Relaxed structures: RbPbI2Br

The crystal structure of RbPbI2Br was changed from Pmmm to P21/m or P4/mmm. The composition was held, and the atoms and the lattice relaxed within each structure's symmetry.

RbPbI2Br (Pmmm), started as Pmmm, unstable to distortion according to a learned potential, relaxed in PBEsol (Quantum ESPRESSO):
{"group": "Pmmm", "cell": {"a": 4.497, "b": 5.788, "c": 8.291}, "sites": [["Br", "1f", 0.5, 0.5, 0], ["I", "2q", 0, 0, 0.2766], ["Pb", "1b", 0.5, 0, 0], ["Rb", "1h", 0.5, 0.5, 0.5]]}

RbPbI2Br (P4/mmm), unstable to distortion according to a learned potential, relaxed in PBEsol (Quantum ESPRESSO):
{"group": "P4/mmm", "cell": {"a": 6.267, "c": 5.84}, "sites": [["Br", "1b", 0, 0, 0.5], ["I", "2f", 0, 0.5, 0], ["Pb", "1a", 0, 0, 0], ["Rb", "1d", 0.5, 0.5, 0.5]]}
